Relaxed structures: Sc6As4TeS

A uniaxial stress strained Sc6As4TeS along [001]. Positive strain is tensile. Indices refer to the conventional cell of the ordered crystal (C2/m). The atoms and the rest of the lattice relaxed, so that the only stress is the imposed one.

Sc6As4TeS (C2/m), relaxed in r2SCAN+D3(BJ)-ATM:
{"group": "C2/m", "cell": {"a": 6.707, "b": 11.632, "c": 6.696, "beta": 109.32}, "sites": [["As", "4g", 0, 0.1609, 0], ["As", "4h", 0, 0.3327, 0.5], ["S", "2b", 0, 0.5, 0], ["Sc", "4i", 0.2319, 0.5, 0.7589], ["Sc", "8j", 0.2383, 0.3237, 0.2401], ["Te", "2c", 0, 0, 0.5]]}

Sc6As4TeS (C2/m), -2% uniaxial strain along [001], relaxed in r2SCAN:
{"group": "C2/m", "cell": {"a": 6.771, "b": 11.741, "c": 6.592, "beta": 109.2}, "sites": [["As", "4g", 0, 0.161, 0], ["As", "4h", 0, 0.3329, 0.5], ["S", "2b", 0, 0.5, 0], ["Sc", "4i", 0.2319, 0.5, 0.7591], ["Sc", "8j", 0.2385, 0.3233, 0.2405], ["Te", "2c", 0, 0, 0.5]]}

Sc6As4TeS (C2/m), -2% uniaxial strain along [001], relaxed in PBEsol:
{"group": "C2/m", "cell": {"a": 6.702, "b": 11.582, "c": 6.516, "beta": 109.23}, "sites": [["As", "4g", 0, 0.1683, 0], ["As", "4h", 0, 0.3399, 0.5], ["S", "2c", 0, 0, 0.5], ["Sc", "4i", 0.2304, 0, 0.2577], ["Sc", "8j", 0.2368, 0.1752, 0.7386], ["Te", "2b", 0, 0.5, 0]]}

Sc6As4TeS (C2/m), -1% uniaxial strain along [001], relaxed in r2SCAN:
{"group": "C2/m", "cell": {"a": 6.752, "b": 11.717, "c": 6.66, "beta": 109.24}, "sites": [["As", "4g", 0, 0.161, 0], ["As", "4h", 0, 0.3329, 0.5], ["S", "2b", 0, 0.5, 0], ["Sc", "4i", 0.232, 0.5, 0.7592], ["Sc", "8j", 0.2386, 0.3233, 0.2405], ["Te", "2c", 0, 0, 0.5]]}

Sc6As4TeS (C2/m), -1% uniaxial strain along [001], relaxed in PBEsol:
{"group": "C2/m", "cell": {"a": 6.68, "b": 11.558, "c": 6.582, "beta": 109.25}, "sites": [["As", "4g", 0, 0.1683, 0], ["As", "4h", 0, 0.3399, 0.5], ["S", "2c", 0, 0, 0.5], ["Sc", "4i", 0.2305, 0, 0.2578], ["Sc", "8j", 0.2369, 0.1752, 0.7385], ["Te", "2b", 0, 0.5, 0]]}

Sc6As4TeS (C2/m), +1% uniaxial strain along [001], relaxed in r2SCAN:
{"group": "C2/m", "cell": {"a": 6.718, "b": 11.671, "c": 6.794, "beta": 109.39}, "sites": [["As", "4g", 0, 0.1611, 0], ["As", "4h", 0, 0.3329, 0.5], ["S", "2b", 0, 0.5, 0], ["Sc", "4i", 0.2321, 0.5, 0.7593], ["Sc", "8j", 0.2387, 0.3233, 0.2403], ["Te", "2c", 0, 0, 0.5]]}

Sc6As4TeS (C2/m), +1% uniaxial strain along [001], relaxed in PBEsol:
{"group": "C2/m", "cell": {"a": 6.64, "b": 11.512, "c": 6.715, "beta": 109.34}, "sites": [["As", "4g", 0, 0.1602, 0], ["As", "4h", 0, 0.3317, 0.5], ["S", "2b", 0, 0.5, 0], ["Sc", "4i", 0.2306, 0.5, 0.758], ["Sc", "8j", 0.2371, 0.3248, 0.2384], ["Te", "2c", 0, 0, 0.5]]}

Sc6As4TeS (C2/m), +2% uniaxial strain along [001], relaxed in r2SCAN:
{"group": "C2/m", "cell": {"a": 6.704, "b": 11.65, "c": 6.861, "beta": 109.5}, "sites": [["As", "4g", 0, 0.1611, 0], ["As", "4h", 0, 0.3329, 0.5], ["S", "2b", 0, 0.5, 0], ["Sc", "4i", 0.2321, 0.5, 0.7593], ["Sc", "8j", 0.2388, 0.3233, 0.2403], ["Te", "2c", 0, 0, 0.5]]}

Sc6As4TeS (C2/m), +2% uniaxial strain along [001], relaxed in PBEsol:
{"group": "C2/m", "cell": {"a": 6.621, "b": 11.489, "c": 6.782, "beta": 109.4}, "sites": [["As", "4g", 0, 0.1602, 0], ["As", "4h", 0, 0.3317, 0.5], ["S", "2b", 0, 0.5, 0], ["Sc", "4i", 0.2306, 0.5, 0.758], ["Sc", "8j", 0.2372, 0.3248, 0.2383], ["Te", "2c", 0, 0, 0.5]]}

Sc6As4TeS (C2/m), +2% uniaxial strain along [001], relaxed in r2SCAN+D3(BJ)-ATM:
{"group": "C2/m", "cell": {"a": 6.674, "b": 11.588, "c": 6.83, "beta": 109.48}, "sites": [["As", "4g", 0, 0.1609, 0], ["As", "4h", 0, 0.3327, 0.5], ["S", "2b", 0, 0.5, 0], ["Sc", "4i", 0.2319, 0.5, 0.759], ["Sc", "8j", 0.2384, 0.3237, 0.2399], ["Te", "2c", 0, 0, 0.5]]}

Sc6As4TeS (C2/m), +2% uniaxial strain along [001], other dimensions held, relaxed in r2SCAN:
{"group": "C2/m", "cell": {"a": 6.749, "b": 11.693, "c": 6.861, "beta": 109.66}, "sites": [["As", "4g", 0, 0.1612, 0], ["As", "4h", 0, 0.333, 0.5], ["S", "2b", 0, 0.5, 0], ["Sc", "4i", 0.2321, 0.5, 0.7595], ["Sc", "8j", 0.2388, 0.323, 0.2405], ["Te", "2c", 0, 0, 0.5]]}

Sc6As4TeS (C2/m), +2% uniaxial strain along [001], other dimensions held, relaxed in PBEsol:
{"group": "C2/m", "cell": {"a": 6.674, "b": 11.534, "c": 6.782, "beta": 109.64}, "sites": [["As", "4g", 0, 0.1681, 0], ["As", "4h", 0, 0.3397, 0.5], ["S", "2c", 0, 0, 0.5], ["Sc", "4i", 0.2306, 0, 0.2582], ["Sc", "8j", 0.2372, 0.1754, 0.7385], ["Te", "2b", 0, 0.5, 0]]}
